Crystal record: Mn7Rh2AgO12 (C2)

The starting structure is that of Ca7CuPt2O12 (C2), with Ca replaced by Mn, Cu replaced by Ag, and Pt replaced by Rh.

Method
VASP relaxed the atoms and the lattice in PBE+U, with PBE PAW potentials (O, Mn_pv, Rh_pv, Ag), a 520 eV cutoff, Gaussian smearing of 0.05 eV, U = 3.9 eV on Mn d and 3×3×4 k-points along the computed cell's own vectors. r2SCAN was run once at that geometry, with no U, from the same starting spins. The spins are collinear and spin–orbit coupling is left out, so no moment has an orbital part. An atom's moment is the part within a sphere round it, so the atoms' moments needn't add up to the cell's. In a test, such moments on V to Ni lay typically 0.2 to 0.4 μB from measured ordered moments. In a test, a search of spin orders like the one below ended with antiparallel spins for three in four known antiferromagnets, and with parallel ones for seven in eight ferromagnets.

Computing times, on virtual CPUs of a shared Intel Xeon server
Method | k-points | Work | Runs | Total CPU time
PBE+U (VASP) | 3×3×4 | 1 cell of 22 atoms, relaxed | 6 | 1.8 h
r2SCAN (VASP) | 3×3×4 | 1 cell of 22 atoms, fixed geometry | 1 | 36 min
A total includes any relaxation, mostly from another method's geometry, and further runs for band edges, spin states, other properties or references, whose cells and meshes can differ.

The atoms moved far, or the cell changed much in shape, as it relaxed. So its bonds may not be those of the starting structure. In a metal, r2SCAN tends to overstate moments. The PBE+U formation energy is against the pure elements, each relaxed by the same method but with no U on Mn. It includes the fitted corrections of Wang et al. (2021) that the Materials Project uses: −0.687 eV for each O and −1.668 eV for each Mn. In a test on known compounds, such values lay typically 0.05 eV per atom from measured enthalpies, and over 0.18 in one case of ten. It doesn't show whether the crystal is stable against other compounds.

Results
Property | Method and value
Net spin moment of the 22-atom cell | PBE+U gives 32.00 μB, r2SCAN gives 31.99 μB
Formation energy | PBE+U gives −1.624 eV/atom
Volume | PBE+U gives 11.98 Å³ per atom

In PBE+U the state given has parallel spins, and no gap or one of under 0.1 eV. Its spins started with sizes of 5 μB on Mn and 1 μB on Rh. The crystal was first relaxed from a start with parallel spins, and two other patterns of signs were then tried at that geometry. The first state is the one given. The nearest other had antiparallel spins that don't cancel, with a net moment of 2.00 μB for this cell, and lay 14 meV per atom of Mn above it. An order that wasn't tried may lie lower. The relaxation kept the symmetry of the atoms and their starting spins. Any distortions of under 0.02 Å were then averaged out.

Structure
The crystal is monoclinic (C2). Its 22-atom cell in fractional coordinates:
a, b, c = 7.004, 7.004, 5.52 Å; α, β, γ = 97.71°, 97.71°, 81.37°
O 0.9205 0.3942 0.3947
O 0.5607 0.7232 0.3387
O 0.6058 0.0795 0.6053
O 0.4003 0.8871 0.8908
O 0.1129 0.5997 0.1092
O 0.4257 0.2863 0.1289
O 0.0544 0.2022 0.8361
O 0.2768 0.4393 0.6613
O 0.7137 0.5743 0.8711
O 0.211 0.0665 0.3321
O 0.9335 0.789 0.6679
O 0.7978 0.9456 0.1639
Mn 0.0752 0.9248 0
Mn 0.6591 0.8278 0.7466
Mn 0.3362 0.1567 0.7425
Mn 0.9014 0.0986 0.5
Mn 0.1722 0.3409 0.2534
Mn 0.4265 0.5735 0
Mn 0.8433 0.6638 0.2575
Rh 0.0015 0.4975 0.7571
Rh 0.5025 0.9985 0.2429
Ag 0.581 0.419 0.5

Spin moments in μB, in the same order of atoms:
PBE+U: −0.04 0.03 −0.04 −0.03 −0.03 0.00 0.04 0.03 0.00 0.01 0.01 0.04 4.59 4.03 4.38 4.58 4.03 4.60 4.38 0.07 0.07 0.00
r2SCAN: 0.01 0.09 0.01 0.03 0.03 0.05 0.09 0.09 0.05 0.07 0.07 0.09 4.49 3.88 4.22 4.48 3.88 4.50 4.22 0.16 0.16 0.02